Relaxed structures: Co3NiCu3

In Co3NiCu3, a fraction x of the Co atoms was replaced by Ru. Every composition used one cell of 14 atoms with 6 of these sites, and the atoms and the lattice relaxed.

Co3NiCu3 (Fmm2), spin-polarized, relaxed in PBEsol:
{"group": "Fmm2", "cell": {"a": 3.508, "b": 3.509, "c": 24.549}, "sites": [["Co", "4a", 0, 0, 0.146], ["Co", "4a", 0, 0, 0.4248], ["Co", "4a", 0, 0, 0.8594], ["Cu", "4a", 0, 0, 0.2859], ["Cu", "4a", 0, 0, 0.5724], ["Cu", "4a", 0, 0, 0.9984], ["Ni", "4a", 0, 0, 0.7132]]}

Co2RuNiCu3 (Amm2), spin-polarized, relaxed in r2SCAN (doubtful):
{"group": "Amm2", "cell": {"a": 3.571, "b": 3.607, "c": 25.346}, "sites": [["Co", "2a", 0, 0, 0.8552], ["Co", "2b", 0.5, 0, 0.3551], ["Co", "2b", 0.5, 0, 0.6464], ["Co", "2b", 0.5, 0, 0.9243], ["Cu", "2a", 0, 0, 0.0011], ["Cu", "2a", 0, 0, 0.2847], ["Cu", "2a", 0, 0, 0.5715], ["Cu", "2b", 0.5, 0, 0.0714], ["Cu", "2b", 0.5, 0, 0.5013], ["Cu", "2b", 0.5, 0, 0.7845], ["Ni", "2a", 0, 0, 0.7155], ["Ni", "2b", 0.5, 0, 0.2158], ["Ru", "2a", 0, 0, 0.146], ["Ru", "2a", 0, 0, 0.4273]]}

Co3Ru3Ni2Cu6 (Amm2), spin-polarized, relaxed in r2SCAN (doubtful):
{"group": "Amm2", "cell": {"a": 3.409, "b": 3.761, "c": 26.107}, "sites": [["Co", "2b", 0.5, 0, 0.3528], ["Co", "2b", 0.5, 0, 0.646], ["Co", "2b", 0.5, 0, 0.9314], ["Cu", "2a", 0, 0, 0.0028], ["Cu", "2a", 0, 0, 0.2818], ["Cu", "2a", 0, 0, 0.5728], ["Cu", "2b", 0.5, 0, 0.0715], ["Cu", "2b", 0.5, 0, 0.5034], ["Cu", "2b", 0.5, 0, 0.7809], ["Ni", "2a", 0, 0, 0.7129], ["Ni", "2b", 0.5, 0, 0.2143], ["Ru", "2a", 0, 0, 0.1452], ["Ru", "2a", 0, 0, 0.4288], ["Ru", "2a", 0, 0, 0.8554]]}

CoRu5Ni2Cu6 (Amm2), relaxed in r2SCAN:
{"group": "Amm2", "cell": {"a": 3.696, "b": 3.697, "c": 24.772}, "sites": [["Co", "2b", 0.5, 0, 0.3581], ["Cu", "2a", 0, 0, 0.0025], ["Cu", "2a", 0, 0, 0.2831], ["Cu", "2a", 0, 0, 0.5707], ["Cu", "2b", 0.5, 0, 0.0705], ["Cu", "2b", 0.5, 0, 0.5021], ["Cu", "2b", 0.5, 0, 0.783], ["Ni", "2a", 0, 0, 0.7151], ["Ni", "2b", 0.5, 0, 0.215], ["Ru", "2a", 0, 0, 0.1467], ["Ru", "2a", 0, 0, 0.4256], ["Ru", "2a", 0, 0, 0.8555], ["Ru", "2b", 0.5, 0, 0.6466], ["Ru", "2b", 0.5, 0, 0.9255]]}

Ru3NiCu3 (Fmm2), relaxed in PBEsol:
{"group": "Fmm2", "cell": {"a": 3.731, "b": 3.732, "c": 24.554}, "sites": [["Cu", "4a", 0, 0, 0.429], ["Cu", "4a", 0, 0, 0.7193], ["Cu", "4a", 0, 0, 0.9961], ["Ni", "4a", 0, 0, 0.2863], ["Ru", "4a", 0, 0, 0.1433], ["Ru", "4a", 0, 0, 0.5718], ["Ru", "4a", 0, 0, 0.8541]]}

Ru3NiCu3 (Fmm2), relaxed in r2SCAN:
{"group": "Fmm2", "cell": {"a": 3.753, "b": 3.754, "c": 24.559}, "sites": [["Cu", "4a", 0, 0, 0.4291], ["Cu", "4a", 0, 0, 0.7196], ["Cu", "4a", 0, 0, 0.9959], ["Ni", "4a", 0, 0, 0.2864], ["Ru", "4a", 0, 0, 0.1433], ["Ru", "4a", 0, 0, 0.5719], ["Ru", "4a", 0, 0, 0.8539]]}
